Relaxed structures: Ti4N3

One point defect at a time was put into Ti4N3: N vacancy (site 1 of 2); Ti vacancy (5-fold site). The perfect cell has 35 atoms. Its lattice was held, and the atoms relaxed.

A neutral N vacancy (site 1 of 2) in Ti4N3 (I4/mmm), 35-atom cell, relaxed in r2SCAN:
{"group": "I4/m", "cell": {"a": 9.41, "c": 8.498}, "sites": [["N", "4d", 0, 0.5, 0.25], ["N", "8h", 0.0985, 0.6991, 0.5], ["N", "16i", 0.1005, 0.2008, 0.2475], ["Ti", "4c", 0, 0.5, 0], ["Ti", "4e", 0, 0, 0.2373], ["Ti", "8h", 0.1, 0.1979, 0.5], ["Ti", "8h", 0.1016, 0.2034, 0], ["Ti", "16i", 0.0989, 0.702, 0.2627]]}

A neutral N vacancy (site 1 of 2) in Ti4N3 (I4/mmm), 35-atom cell, relaxed in PBEsol:
{"group": "I4/m", "cell": {"a": 9.346, "c": 8.445}, "sites": [["N", "4d", 0, 0.5, 0.25], ["N", "8h", 0.0991, 0.6994, 0.5], ["N", "16i", 0.1001, 0.2003, 0.2472], ["Ti", "4c", 0, 0.5, 0], ["Ti", "4e", 0, 0, 0.2399], ["Ti", "8h", 0.0999, 0.199, 0.5], ["Ti", "8h", 0.1018, 0.204, 0], ["Ti", "16i", 0.0993, 0.7015, 0.2633]]}

A neutral Ti vacancy (5-fold site) in Ti4N3 (I4/mmm), 35-atom cell, relaxed in r2SCAN:
{"group": "I4", "cell": {"a": 9.41, "c": 8.498}, "sites": [["N", "2a", 0, 0, 0.0088], ["N", "4b", 0, 0.5, 0.2501], ["N", "8c", 0.0999, 0.7, 0.5004], ["N", "8c", 0.1016, 0.1982, 0.2488], ["N", "8c", 0.1034, 0.2075, 0.7464], ["Ti", "2a", 0, 0, 0.2433], ["Ti", "4b", 0, 0.5, 0.0006], ["Ti", "8c", 0.0948, 0.7031, 0.2657], ["Ti", "8c", 0.0984, 0.7062, 0.7365], ["Ti", "8c", 0.0989, 0.1944, 0.9925], ["Ti", "8c", 0.102, 0.2017, 0.5049]]}

A neutral Ti vacancy (5-fold site) in Ti4N3 (I4/mmm), 35-atom cell, relaxed in PBEsol:
{"group": "I4", "cell": {"a": 9.346, "c": 8.445}, "sites": [["N", "2a", 0, 0, 0.0064], ["N", "4b", 0, 0.5, 0.25], ["N", "8c", 0.1, 0.7001, 0.5004], ["N", "8c", 0.1015, 0.1983, 0.2488], ["N", "8c", 0.1027, 0.2061, 0.747], ["Ti", "2a", 0, 0, 0.2416], ["Ti", "4b", 0, 0.5, 0.0005], ["Ti", "8c", 0.0952, 0.703, 0.2659], ["Ti", "8c", 0.0988, 0.7052, 0.736], ["Ti", "8c", 0.0992, 0.1953, 0.9933], ["Ti", "8c", 0.1016, 0.2013, 0.5051]]}
